Relaxed structures: Bi5SbTe6

In Bi5SbTe6, every Te atom was replaced by S or Se. Each began in the structure of Bi5SbTe6, and the atoms and the lattice relaxed within its symmetry.

Bi5SbTe6 (P3m1), relaxed in PBE+D3(BJ) (VASP):
{"group": "P3m1", "cell": {"a": 4.402, "c": 23.856}, "sites": [["Bi", "1a", 0, 0, 0.7066], ["Bi", "1b", "1/3", "2/3", 0.1264], ["Bi", "1b", "1/3", "2/3", 0.8752], ["Bi", "1c", "2/3", "1/3", 0.295], ["Bi", "1c", "2/3", "1/3", 0.531], ["Sb", "1a", 0, 0, 0.4639], ["Te", "1a", 0, 0, 0.2104], ["Te", "1a", 0, 0, 0.9471], ["Te", "1b", "1/3", "2/3", 0.3674], ["Te", "1b", "1/3", "2/3", 0.6334], ["Te", "1c", "2/3", "1/3", 0.0541], ["Te", "1c", "2/3", "1/3", 0.7897]]}

Bi5SbS6 (P3m1), relaxed in PBE+D3(BJ) (VASP):
{"group": "P3m1", "cell": {"a": 4.089, "c": 21.902}, "sites": [["Bi", "1a", 0, 0, 0.7158], ["Bi", "1b", "1/3", "2/3", 0.1212], ["Bi", "1b", "1/3", "2/3", 0.8802], ["Bi", "1c", "2/3", "1/3", 0.2857], ["Bi", "1c", "2/3", "1/3", 0.5371], ["S", "1a", 0, 0, 0.2044], ["S", "1a", 0, 0, 0.9434], ["S", "1b", "1/3", "2/3", 0.3512], ["S", "1b", "1/3", "2/3", 0.6498], ["S", "1c", "2/3", "1/3", 0.0577], ["S", "1c", "2/3", "1/3", 0.7961], ["Sb", "1a", 0, 0, 0.4575]]}

Bi5SbSe6 (P3m1), relaxed in PBE+D3(BJ) (VASP):
{"group": "P3m1", "cell": {"a": 4.203, "c": 22.605}, "sites": [["Bi", "1a", 0, 0, 0.7123], ["Bi", "1b", "1/3", "2/3", 0.1226], ["Bi", "1b", "1/3", "2/3", 0.8789], ["Bi", "1c", "2/3", "1/3", 0.2892], ["Bi", "1c", "2/3", "1/3", 0.5346], ["Sb", "1a", 0, 0, 0.4602], ["Se", "1a", 0, 0, 0.2063], ["Se", "1a", 0, 0, 0.9465], ["Se", "1b", "1/3", "2/3", 0.3582], ["Se", "1b", "1/3", "2/3", 0.6427], ["Se", "1c", "2/3", "1/3", 0.0546], ["Se", "1c", "2/3", "1/3", 0.7941]]}

Bi5SbSe6 (P3m1), held on the lattice of Bi5SbTe6, relaxed in PBE+D3(BJ) (VASP):
{"group": "P3m1", "cell": {"a": 4.404, "c": 23.784}, "sites": [["Bi", "1a", 0, 0, 0.6947], ["Bi", "1b", "1/3", "2/3", 0.1533], ["Bi", "1b", "1/3", "2/3", 0.8474], ["Bi", "1c", "2/3", "1/3", 0.3065], ["Bi", "1c", "2/3", "1/3", 0.5319], ["Sb", "1a", 0, 0, 0.4649], ["Se", "1a", 0, 0, 0.2311], ["Se", "1a", 0, 0, 0.9073], ["Se", "1b", "1/3", "2/3", 0.3682], ["Se", "1b", "1/3", "2/3", 0.6325], ["Se", "1c", "2/3", "1/3", 0.0931], ["Se", "1c", "2/3", "1/3", 0.7692]]}
